Relaxed structures: TaCo6Al5

Films of TaCo6Al5 with (010) faces were cut to different thicknesses. Each has the bulk's composition, and bare surfaces. Indices refer to the conventional cell of the ordered crystal (Cmmm). On the cubic axes of the simpler crystal in which Al and Ta aren't told apart, (010) is of the type {110}. The in-plane lattice was held at the bulk's, and all atoms relaxed.

The (010) surface of TaCo6Al5 (Cmmm), 6.1 Å film, spin-polarized, relaxed in PBEsol:
12
Lattice="5.7169 0 0 0 4.0664 0 0 0 17.1234" pbc="T T F"
Al 2.858 0 6.444
Al 0 0 6.46
Co 1.464 2.033 6.61
Co 4.253 2.033 6.61
Co 1.461 0 8.562
Co 4.256 0 8.562
Ta 0 2.033 8.562
Al 2.858 2.033 8.562
Co 1.464 2.033 10.513
Co 4.253 2.033 10.513
Al 0 0 10.663
Al 2.858 0 10.679

The (010) surface of TaCo6Al5 (Cmmm), 6.1 Å film, spin-polarized, relaxed in r2SCAN (doubtful):
12
Lattice="5.7568 0 0 0 4.0744 0 0 0 17.1234" pbc="T T F"
Al 0 0 6.494
Al 2.878 0 6.516
Co 1.462 2.037 6.54
Co 4.295 2.037 6.54
Co 1.462 0 8.562
Co 4.294 0 8.562
Ta 0 2.037 8.562
Al 2.878 2.037 8.562
Al 0 0 10.629
Al 2.878 0 10.607
Co 1.462 2.037 10.583
Co 4.295 2.037 10.583

The (010) surface of TaCo6Al5 (Cmmm), 12.2 Å film, spin-polarized, relaxed in PBEsol:
24
Lattice="5.7169 0 0 0 4.0664 0 0 0 23.2133" pbc="T T F"
Al 0 0 6.427
Al 2.858 0 6.417
Co 1.48 2.033 6.635
Co 4.237 2.033 6.635
Ta 0 2.033 8.516
Co 1.455 0 8.603
Co 4.262 0 8.603
Al 2.858 2.033 8.581
Al 0 0 10.608
Al 2.858 0 10.59
Co 1.443 2.033 10.619
Co 4.273 2.033 10.619
Co 1.443 0 12.594
Co 4.273 0 12.594
Al 0 2.033 12.606
Al 2.858 2.033 12.623
Al 2.858 0 14.632
Co 1.455 2.033 14.61
Co 4.262 2.033 14.61
Ta 0 0 14.698
Co 1.48 0 16.578
Co 4.237 0 16.578
Al 0 2.033 16.786
Al 2.858 2.033 16.796

The (010) surface of TaCo6Al5 (Cmmm), 12.2 Å film, spin-polarized, relaxed in r2SCAN (doubtful):
24
Lattice="5.7568 0 0 0 4.0744 0 0 0 23.2133" pbc="T T F"
Al 0 0 6.487
Al 2.878 0 6.53
Co 1.462 2.037 6.541
Co 4.295 2.037 6.541
Ta 0 2.037 8.531
Co 1.456 0 8.593
Co 4.301 0 8.593
Al 2.878 2.037 8.55
Al 0 0 10.628
Al 2.878 0 10.595
Co 1.455 2.037 10.6
Co 4.301 2.037 10.6
Co 1.455 0 12.614
Co 4.301 0 12.614
Al 0 2.037 12.585
Al 2.878 2.037 12.619
Co 1.456 2.037 14.62
Co 4.301 2.037 14.62
Ta 0 0 14.682
Al 2.878 0 14.663
Co 1.462 0 16.673
Co 4.295 0 16.673
Al 0 2.037 16.726
Al 2.878 2.037 16.684

The (010) surface of TaCo6Al5 (Cmmm), 18.3 Å film, spin-polarized, relaxed in PBEsol:
36
Lattice="5.7169 0 0 0 4.0664 0 0 0 29.3032" pbc="T T F"
Al 0 0 6.438
Al 2.858 0 6.429
Co 1.478 2.033 6.647
Co 4.239 2.033 6.647
Ta 0 2.033 8.527
Co 1.454 0 8.615
Co 4.263 0 8.615
Al 2.858 2.033 8.591
Al 0 0 10.614
Al 2.858 0 10.597
Co 1.445 2.033 10.635
Co 4.272 2.033 10.635
Co 1.443 0 12.624
Co 4.274 0 12.624
Al 0 2.033 12.596
Al 2.858 2.033 12.634
Ta 0 0 14.652
Al 2.858 0 14.652
Co 1.447 2.033 14.652
Co 4.27 2.033 14.652
Co 1.443 0 16.679
Co 4.274 0 16.679
Al 0 2.033 16.707
Al 2.858 2.033 16.67
Al 0 0 18.689
Al 2.858 0 18.706
Co 1.445 2.033 18.668
Co 4.272 2.033 18.668
Co 1.454 0 20.688
Co 4.263 0 20.688
Al 2.858 2.033 20.712
Ta 0 2.033 20.776
Co 1.478 2.033 22.656
Co 4.239 2.033 22.656
Al 0 0 22.865
Al 2.858 0 22.874

The (010) surface of TaCo6Al5 (Cmmm), 18.3 Å film, spin-polarized, relaxed in r2SCAN (doubtful):
36
Lattice="5.7568 0 0 0 4.0744 0 0 0 29.3032" pbc="T T F"
Al 0 0 6.482
Al 2.878 0 6.524
Co 1.463 2.037 6.536
Co 4.294 2.037 6.536
Ta 0 2.037 8.529
Al 2.878 2.037 8.546
Co 1.457 0 8.586
Co 4.3 0 8.586
Al 0 0 10.624
Al 2.878 0 10.589
Co 1.459 2.037 10.591
Co 4.298 2.037 10.591
Co 1.456 0 12.611
Co 4.301 0 12.611
Al 0 2.037 12.58
Al 2.878 2.037 12.624
Ta 0 0 14.652
Al 2.878 0 14.652
Co 1.456 2.037 14.652
Co 4.301 2.037 14.652
Co 1.456 0 16.692
Co 4.301 0 16.692
Al 0 2.037 16.723
Al 2.878 2.037 16.679
Al 0 0 18.679
Al 2.878 0 18.714
Co 1.459 2.037 18.713
Co 4.298 2.037 18.713
Co 1.457 0 20.717
Co 4.3 0 20.717
Ta 0 2.037 20.774
Al 2.878 2.037 20.757
Al 0 0 22.821
Al 2.878 0 22.779
Co 1.463 2.037 22.767
Co 4.294 2.037 22.767
